Relaxed structures: PbSnSTe

In PbSnSTe, every Pb atom was replaced by Ge, Cd or Hg. Each began in the structure of PbSnSTe, and the atoms and the lattice relaxed within its symmetry.

GeSnSTe (P2/m), unstable to distortion according to a learned potential, relaxed in PBEsol (VASP):
{"group": "P2/m", "cell": {"a": 7.099, "b": 4.139, "c": 7.169, "beta": 109.69}, "sites": [["Ge", "2m", 0.2689, 0, 0.2597], ["S", "1d", 0.5, 0, 0], ["S", "1h", 0.5, 0.5, 0.5], ["Sn", "2n", 0.2842, 0.5, 0.7594], ["Te", "1b", 0, 0.5, 0], ["Te", "1c", 0, 0, 0.5]]}

CdSnSTe (P2/m), unstable to distortion according to a learned potential, relaxed in PBEsol (VASP):
{"group": "P2/m", "cell": {"a": 7.138, "b": 4.16, "c": 7.182, "beta": 109.54}, "sites": [["Cd", "2m", 0.2716, 0, 0.2572], ["S", "1d", 0.5, 0, 0], ["S", "1h", 0.5, 0.5, 0.5], ["Sn", "2n", 0.2783, 0.5, 0.7584], ["Te", "1b", 0, 0.5, 0], ["Te", "1c", 0, 0, 0.5]]}

HgSnSTe (P2/m), unstable to distortion according to a learned potential, relaxed in PBEsol (VASP):
{"group": "P2/m", "cell": {"a": 7.163, "b": 4.168, "c": 7.194, "beta": 109.71}, "sites": [["Hg", "2m", 0.2655, 0, 0.2557], ["S", "1d", 0.5, 0, 0], ["S", "1h", 0.5, 0.5, 0.5], ["Sn", "2n", 0.2823, 0.5, 0.7572], ["Te", "1b", 0, 0.5, 0], ["Te", "1c", 0, 0, 0.5]]}

HgSnSTe (P2/m), held on the lattice of PbSnSTe, relaxed in r2SCAN (VASP):
{"group": "P2/m", "cell": {"a": 7.539, "b": 4.369, "c": 7.571, "beta": 109.53}, "sites": [["Hg", "2m", 0.2502, 0, 0.2516], ["S", "1d", 0.5, 0, 0], ["S", "1h", 0.5, 0.5, 0.5], ["Sn", "2n", 0.2885, 0.5, 0.7537], ["Te", "1b", 0, 0.5, 0], ["Te", "1c", 0, 0, 0.5]]}

HgSnSTe (P2/m), held on the lattice of PbSnSTe, relaxed in PBEsol (VASP):
{"group": "P2/m", "cell": {"a": 7.441, "b": 4.311, "c": 7.469, "beta": 109.53}, "sites": [["Hg", "2m", 0.2562, 0, 0.2536], ["S", "1d", 0.5, 0, 0], ["S", "1h", 0.5, 0.5, 0.5], ["Sn", "2n", 0.2861, 0.5, 0.7556], ["Te", "1b", 0, 0.5, 0], ["Te", "1c", 0, 0, 0.5]]}
